Relaxed structures: SrRh2

The amount of Ag in SrRh2 was varied, by putting it in place of one Rh atom (site 1 of 2) in cells of 36 and 12 atoms. In each cell the atoms and the lattice relaxed.

SrRh2 (P63/mmc), relaxed in HSE06:
{"group": "P6_3/mmc", "cell": {"a": 5.401, "c": 8.919}, "sites": [["Rh", "2a", 0, 0, 0], ["Rh", "6h", 0.168, 0.336, 0.75], ["Sr", "4f", "1/3", "2/3", 0.0688]]}

SrRh2 (P63/mmc), relaxed in HISS:
{"group": "P6_3/mmc", "cell": {"a": 5.386, "c": 8.91}, "sites": [["Rh", "2a", 0, 0, 0], ["Rh", "6h", 0.1684, 0.3368, 0.75], ["Sr", "4f", "1/3", "2/3", 0.0697]]}

Ag substituting for Rh (site 1 of 2) in SrRh2 (P63/mmc), 4.17% Ag, relaxed in r2SCAN:
{"group": "P-31m", "cell": {"a": 9.407, "c": 8.976}, "sites": [["Ag", "1a", 0, 0, 0], ["Rh", "1b", 0, 0, 0.5], ["Rh", "2c", "1/3", "2/3", 0], ["Rh", "2d", "1/3", "2/3", 0.5], ["Rh", "6k", 0, 0.1713, 0.2596], ["Rh", "12l", 0.1663, 0.4993, 0.249], ["Sr", "6k", 0, 0.3345, 0.5677], ["Sr", "6k", 0, 0.3349, 0.9301]]}

Ag substituting for Rh (site 1 of 2) in SrRh2 (P63/mmc), 4.17% Ag, relaxed in PBEsol:
{"group": "P-31m", "cell": {"a": 9.329, "c": 8.88}, "sites": [["Ag", "1a", 0, 0, 0], ["Rh", "1b", 0, 0, 0.5], ["Rh", "2c", "1/3", "2/3", 0], ["Rh", "2d", "1/3", "2/3", 0.5], ["Rh", "6k", 0, 0.1708, 0.7409], ["Rh", "12l", 0.1663, 0.4993, 0.7509], ["Sr", "6k", 0, 0.3345, 0.4326], ["Sr", "6k", 0, 0.3346, 0.0692]]}

Ag substituting for Rh (site 1 of 2) in SrRh2 (P63/mmc), 4.17% Ag, relaxed in HSE06:
{"group": "P-31m", "cell": {"a": 9.375, "c": 8.972}, "sites": [["Ag", "1a", 0, 0, 0], ["Rh", "1b", 0, 0, 0.5], ["Rh", "2c", "1/3", "2/3", 0], ["Rh", "2d", "1/3", "2/3", 0.5], ["Rh", "6k", 0, 0.1717, 0.7391], ["Rh", "12l", 0.1661, 0.4996, 0.7512], ["Sr", "6k", 0, 0.3342, 0.4316], ["Sr", "6k", 0, 0.3354, 0.0713]]}

Ag substituting for Rh (site 1 of 2) in SrRh2 (P63/mmc), 4.17% Ag, relaxed in HISS:
{"group": "P-31m", "cell": {"a": 9.353, "c": 8.959}, "sites": [["Ag", "1a", 0, 0, 0], ["Rh", "1b", 0, 0, 0.5], ["Rh", "2c", "1/3", "2/3", 0], ["Rh", "2d", "1/3", "2/3", 0.5], ["Rh", "6k", 0, 0.172, 0.2611], ["Rh", "12l", 0.1657, 0.4994, 0.2486], ["Sr", "6k", 0, 0.334, 0.569], ["Sr", "6k", 0, 0.3357, 0.9277]]}

Ag substituting for Rh (site 1 of 2) in SrRh2 (P63/mmc), 12.5% Ag, relaxed in r2SCAN:
{"group": "P-3m1", "cell": {"a": 5.455, "c": 9.07}, "sites": [["Ag", "1a", 0, 0, 0], ["Rh", "1b", 0, 0, 0.5], ["Rh", "6i", 0.1699, 0.3397, 0.7407], ["Sr", "2d", "1/3", "2/3", 0.0751], ["Sr", "2d", "1/3", "2/3", 0.4345]]}

Ag substituting for Rh (site 1 of 2) in SrRh2 (P63/mmc), 12.5% Ag, relaxed in PBEsol:
{"group": "P-3m1", "cell": {"a": 5.405, "c": 8.975}, "sites": [["Ag", "1a", 0, 0, 0], ["Rh", "1b", 0, 0, 0.5], ["Rh", "6i", 0.1696, 0.3391, 0.7412], ["Sr", "2d", "1/3", "2/3", 0.0738], ["Sr", "2d", "1/3", "2/3", 0.4344]]}

Ag substituting for Rh (site 1 of 2) in SrRh2 (P63/mmc), 12.5% Ag, relaxed in HSE06:
{"group": "P-3m1", "cell": {"a": 5.447, "c": 9.068}, "sites": [["Ag", "1a", 0, 0, 0], ["Rh", "1b", 0, 0, 0.5], ["Rh", "6i", 0.17, 0.34, 0.7391], ["Sr", "2d", "1/3", "2/3", 0.0781], ["Sr", "2d", "1/3", "2/3", 0.4353]]}

Ag substituting for Rh (site 1 of 2) in SrRh2 (P63/mmc), 12.5% Ag, relaxed in HISS:
{"group": "P-3m1", "cell": {"a": 5.44, "c": 9.052}, "sites": [["Ag", "1a", 0, 0, 0], ["Rh", "1b", 0, 0, 0.5], ["Rh", "6i", 0.1701, 0.3402, 0.7388], ["Sr", "2d", "1/3", "2/3", 0.0801], ["Sr", "2d", "1/3", "2/3", 0.4356]]}
